Orthorhombic La2AgAu2 from first principles

This crystal was built from La2Au3 (Cmcm) by replacing 33.3% of the Au by Ag in an ordered pattern.

Method
Structure relaxed by r2SCAN in a DFT program. Relaxed separately: the hybrid HSE06, PBEsol and the machine-learned potential PET-MAD-S 1.6.

Computing times, on virtual CPUs of a shared AMD EPYC server
Method | k-points | One run
r2SCAN | 8×7×8 | 94 s on 2 CPUs
PBEsol | 8×7×8 | 1.7 min on 1 CPU
HSE06 | 8×7×8 | 69 s on 16 CPUs
PET-MAD-S 1.6 | n/a | under 1 s on 1 CPU
One run is the wall time to compute the 10-atom cell from scratch, at fixed geometry with those k-points, plus any analysis of its bands, orbitals and charges, which differs between methods.

HSE06 tends to make a metal's bands too wide and its moments too large, so a GGA is often nearer to measurement. The density of states is a broadened average over interpolated bands, and can be 20% or more from the value at the Fermi level itself.

Structure
The crystal is orthorhombic (Cmcm). Its primitive cell in fractional coordinates:
a, b, c = 3.928, 4.543, 14.846 Å; α, β, γ = 90°, 82.4°, 90°
La 0.067 0.75 0.8659
La 0.933 0.25 0.1341
La 0.7967 0.75 0.4066
La 0.2033 0.25 0.5934
Ag 0.3806 0.75 0.2388
Ag 0.6194 0.25 0.7612
Au 0.473 0.75 0.0539
Au 0.527 0.25 0.9461
Au 0.6803 0.75 0.6393
Au 0.3197 0.25 0.3607

Stability
At 0 K, PBEsol finds no imaginary vibration at the zone centre, though PET-MAD-S 1.6 finds it unstable, with imaginary vibration in a supercell of 80 atoms (down to 52i cm⁻¹). Its r2SCAN energy of mixing from La2Au3 and La2Ag3 in the Cmcm structure is −15 meV/atom.

Properties
Property | r2SCAN | HSE06 | PBEsol | PET-MAD-S 1.6
Formation energy (eV/atom) | −0.699 | −0.656 | −0.609 | −0.676
Volume per atom (Å³) | 26.26 | 26.52 | 25.02 | 25.94
Bulk modulus (GPa) | 63 | n/a | 65 | 67
Density of states within 0.4 eV of E_F (states/eV per atom) | 0.70 | 0.57 | 0.76 | n/a
Shear modulus (GPa) | 14 | n/a | 16 | 18
Debye temperature from elasticity (K) | 137 | n/a | 143 | 152

It has no band gap in r2SCAN. It has none in HSE06 either.